Relaxed structures: BaSrZrTiO6

A uniaxial stress strained BaSrZrTiO6 along [001]. Positive strain is tensile. The atoms and the rest of the lattice relaxed, so that the only stress is the imposed one.

BaSrZrTiO6 (F-43m), relaxed in r2SCAN (VASP):
{"group": "F-43m", "cell": {"a": 8.129}, "sites": [["Ba", "4c", 0.25, 0.25, 0.25], ["O", "24f", 0, 0, 0.2572], ["Sr", "4d", 0.25, 0.25, 0.75], ["Ti", "4b", 0, 0, 0.5], ["Zr", "4a", 0, 0, 0]]}

BaSrZrTiO6 (F-43m), relaxed in PBEsol+U (VASP):
{"group": "F-43m", "cell": {"a": 8.115}, "sites": [["Ba", "4d", 0.25, 0.25, 0.75], ["O", "24f", 0, 0, 0.2562], ["Sr", "4c", 0.25, 0.25, 0.25], ["Ti", "4b", 0, 0, 0.5], ["Zr", "4a", 0, 0, 0]]}

BaSrZrTiO6 (F-43m), relaxed in rev-vdW-DF2 (CP2K):
{"group": "F-43m", "cell": {"a": 8.17}, "sites": [["Ba", "4c", 0.25, 0.25, 0.25], ["O", "24f", 0, 0, 0.2573], ["Sr", "4d", 0.25, 0.25, 0.75], ["Ti", "4b", 0, 0, 0.5], ["Zr", "4a", 0, 0, 0]]}

BaSrZrTiO6 (F-43m), +1.5% uniaxial strain along [001], relaxed in r2SCAN (VASP):
{"group": "I-4m2", "cell": {"a": 5.729, "c": 8.251}, "sites": [["Ba", "2d", 0, 0.5, 0.75], ["O", "4e", 0, 0, 0.2566], ["O", "8g", 0.2425, 0.2425, 0.5], ["Sr", "2c", 0, 0.5, 0.25], ["Ti", "2b", 0, 0, 0.5], ["Zr", "2a", 0, 0, 0]]}

BaSrZrTiO6 (F-43m), +1.5% uniaxial strain along [001], relaxed in PBEsol (Quantum ESPRESSO):
{"group": "I-4m2", "cell": {"a": 5.701, "c": 8.211}, "sites": [["Ba", "2d", 0, 0.5, 0.75], ["O", "4e", 0, 0, 0.2566], ["O", "8g", 0.2425, 0.2425, 0.5], ["Sr", "2c", 0, 0.5, 0.25], ["Ti", "2b", 0, 0, 0.5], ["Zr", "2a", 0, 0, 0]]}

BaSrZrTiO6 (F-43m), +1.5% uniaxial strain along [001], relaxed in rev-vdW-DF2 (CP2K):
{"group": "I-4m2", "cell": {"a": 5.758, "c": 8.293}, "sites": [["Ba", "2d", 0, 0.5, 0.75], ["O", "4e", 0, 0, 0.2565], ["O", "8g", 0.2423, 0.2423, 0.5], ["Sr", "2c", 0, 0.5, 0.25], ["Ti", "2b", 0, 0, 0.5], ["Zr", "2a", 0, 0, 0]]}

BaSrZrTiO6 (F-43m), +3% uniaxial strain along [001], relaxed in r2SCAN (VASP):
{"group": "I-4m2", "cell": {"a": 5.711, "c": 8.373}, "sites": [["Ba", "2d", 0, 0.5, 0.75], ["O", "4e", 0, 0, 0.2558], ["O", "8g", 0.2422, 0.2422, 0.5], ["Sr", "2c", 0, 0.5, 0.25], ["Ti", "2b", 0, 0, 0.5], ["Zr", "2a", 0, 0, 0]]}

BaSrZrTiO6 (F-43m), +3% uniaxial strain along [001], relaxed in PBEsol (Quantum ESPRESSO):
{"group": "I-4m2", "cell": {"a": 5.684, "c": 8.332}, "sites": [["Ba", "2d", 0, 0.5, 0.75], ["O", "4e", 0, 0, 0.2557], ["O", "8g", 0.2422, 0.2422, 0.5], ["Sr", "2c", 0, 0.5, 0.25], ["Ti", "2b", 0, 0, 0.5], ["Zr", "2a", 0, 0, 0]]}

BaSrZrTiO6 (F-43m), +3% uniaxial strain along [001], relaxed in rev-vdW-DF2 (CP2K):
{"group": "I-4m2", "cell": {"a": 5.74, "c": 8.415}, "sites": [["Ba", "2d", 0, 0.5, 0.75], ["O", "4e", 0, 0, 0.2555], ["O", "8g", 0.242, 0.242, 0.5], ["Sr", "2c", 0, 0.5, 0.25], ["Ti", "2b", 0, 0, 0.5], ["Zr", "2a", 0, 0, 0]]}

BaSrZrTiO6 (F-43m), +4.5% uniaxial strain along [001], relaxed in r2SCAN (VASP):
{"group": "I-4m2", "cell": {"a": 5.694, "c": 8.495}, "sites": [["Ba", "2d", 0, 0.5, 0.75], ["O", "4e", 0, 0, 0.2548], ["O", "8g", 0.242, 0.242, 0.5], ["Sr", "2c", 0, 0.5, 0.25], ["Ti", "2b", 0, 0, 0.5], ["Zr", "2a", 0, 0, 0]]}

BaSrZrTiO6 (F-43m), +4.5% uniaxial strain along [001], relaxed in PBEsol (Quantum ESPRESSO):
{"group": "I-4m2", "cell": {"a": 5.667, "c": 8.454}, "sites": [["Ba", "2d", 0, 0.5, 0.75], ["O", "4e", 0, 0, 0.2548], ["O", "8g", 0.2419, 0.2419, 0.5], ["Sr", "2c", 0, 0.5, 0.25], ["Ti", "2b", 0, 0, 0.5], ["Zr", "2a", 0, 0, 0]]}

BaSrZrTiO6 (F-43m), +4.5% uniaxial strain along [001], relaxed in PBEsol+U (VASP):
{"group": "I-4m2", "cell": {"a": 5.687, "c": 8.48}, "sites": [["Ba", "2d", 0, 0.5, 0.75], ["O", "4e", 0, 0, 0.2545], ["O", "8g", 0.2433, 0.2433, 0.5], ["Sr", "2c", 0, 0.5, 0.25], ["Ti", "2b", 0, 0, 0.5], ["Zr", "2a", 0, 0, 0]]}

BaSrZrTiO6 (F-43m), +4.5% uniaxial strain along [001], relaxed in rev-vdW-DF2 (CP2K):
{"group": "I-4m2", "cell": {"a": 5.723, "c": 8.538}, "sites": [["Ba", "2d", 0, 0.5, 0.75], ["O", "4e", 0, 0, 0.2543], ["O", "8g", 0.2416, 0.2416, 0.5], ["Sr", "2c", 0, 0.5, 0.25], ["Ti", "2b", 0, 0, 0.5], ["Zr", "2a", 0, 0, 0]]}

BaSrZrTiO6 (F-43m), +4.5% uniaxial strain along [001], other dimensions held, relaxed in r2SCAN (VASP):
{"group": "I-4m2", "cell": {"a": 5.748, "c": 8.495}, "sites": [["Ba", "2d", 0, 0.5, 0.75], ["O", "4e", 0, 0, 0.255], ["O", "8g", 0.2421, 0.2421, 0.5], ["Sr", "2c", 0, 0.5, 0.25], ["Ti", "2b", 0, 0, 0.5], ["Zr", "2a", 0, 0, 0]]}

BaSrZrTiO6 (F-43m), +4.5% uniaxial strain along [001], other dimensions held, relaxed in PBEsol (Quantum ESPRESSO):
{"group": "I-4m2", "cell": {"a": 5.72, "c": 8.454}, "sites": [["Ba", "2d", 0, 0.5, 0.75], ["O", "4e", 0, 0, 0.2549], ["O", "8g", 0.242, 0.242, 0.5], ["Sr", "2c", 0, 0.5, 0.25], ["Ti", "2b", 0, 0, 0.5], ["Zr", "2a", 0, 0, 0]]}

BaSrZrTiO6 (F-43m), +4.5% uniaxial strain along [001], other dimensions held, relaxed in rev-vdW-DF2 (CP2K):
{"group": "I-4m2", "cell": {"a": 5.777, "c": 8.538}, "sites": [["Ba", "2d", 0, 0.5, 0.75], ["O", "4e", 0, 0, 0.2544], ["O", "8g", 0.2417, 0.2417, 0.5], ["Sr", "2c", 0, 0.5, 0.25], ["Ti", "2b", 0, 0, 0.5], ["Zr", "2a", 0, 0, 0]]}
